Trigonal SrCa3Al6O13 from first principles

This crystal was modelled from Ca4Al6O13 (I-43m) by replacing 25% of the Ca by Sr in an ordered pattern.

Method
Quantum ESPRESSO relaxed the cell in PBEsol, with GBRV 1.5 ultrasoft PBEsol pseudopotentials, cutoffs of 40 Ry for the orbitals and 320 Ry for the density, and Gaussian smearing of 0.02 eV. That geometry also served for the hybrid PBE0@PBE (GPAW). A copy was also relaxed with the machine-learned potential SevenNet-l3i5.

Computing times, on virtual CPUs of a shared server
Method | k-points | One run
PBEsol (Quantum ESPRESSO) | 3×3×3 | 3.4 min on 4 CPUs
PBE0@PBE (GPAW) | 2×2×2 | not given
SevenNet-l3i5 | n/a | 1.4 s on 1 CPU
One run is the wall time to compute the 23-atom cell from scratch, at fixed geometry with those k-points, plus any analysis of its bands, orbitals and charges, which differs between methods.

Structure
{"space_group": "R3m (No. 160, hexagonal axes)", "abc_angstrom": [12.472, 12.472, 7.739], "angles": [90, 90, 120], "sites": [["O", "3a", 0, 0, 0.9774], ["O", "9b", 0.1823, 0.3646, 0.0893], ["O", "18c", 0.3882, 0.0599, 0.061], ["O", "9b", 0.0919, 0.1837, 0.465], ["Al", "18c", 0.0822, 0.415, 0.17], ["Sr", "3a", 0, 0, 0.2977], ["Ca", "9b", 0.4603, 0.2302, 0.2253]]}

Stability
At 0 K, SevenNet-l3i5 finds no imaginary vibration at the zone centre.

Properties
Band gap (eV): PBEsol gives 3.71, PBE0@PBE gives 6.09
Formation energy (eV/atom): PBEsol gives −3.063, SevenNet-l3i5 gives −3.039
Volume per atom (Å³): PBEsol gives 15.11, SevenNet-l3i5 gives 15.55
Bulk modulus (GPa): SevenNet-l3i5 gives 88
Harmonic-mean electron mass (m_e): PBEsol gives 0.456

In PBEsol the gap is nearly direct; the valence edge is mainly O p.